Relaxed structures: Zr2AlSi2

In Zr2AlSi2, every Al atom was replaced by Zn, Ga or Ge. Each began in the structure of Zr2AlSi2, and the atoms and the lattice relaxed within its symmetry.

Zr2ZnSi2 (C2/c), relaxed in PBEsol:
{"group": "C2/c", "cell": {"a": 9.171, "b": 5.21, "c": 7.1, "beta": 104.5}, "sites": [["Si", "8f", 0.1367, 0.3672, 0.4967], ["Zn", "4e", 0, 0.31, 0.75], ["Zr", "8f", 0.1495, 0.1331, 0.1483]]}

Zr2GaSi2 (C2/c), relaxed in PBEsol:
{"group": "C2/c", "cell": {"a": 9.187, "b": 5.235, "c": 7.194, "beta": 105.78}, "sites": [["Ga", "4e", 0, 0.2877, 0.75], ["Si", "8f", 0.1362, 0.3667, 0.4933], ["Zr", "8f", 0.1512, 0.1375, 0.1467]]}

Zr2GeSi2 (C2/c), relaxed in PBEsol:
{"group": "C2/c", "cell": {"a": 8.8, "b": 5.633, "c": 7.101, "beta": 105.93}, "sites": [["Ge", "4e", 0, 0.2262, 0.25], ["Si", "8f", 0.1249, 0.3768, 0.9818], ["Zr", "8f", 0.1593, 0.1464, 0.6451]]}
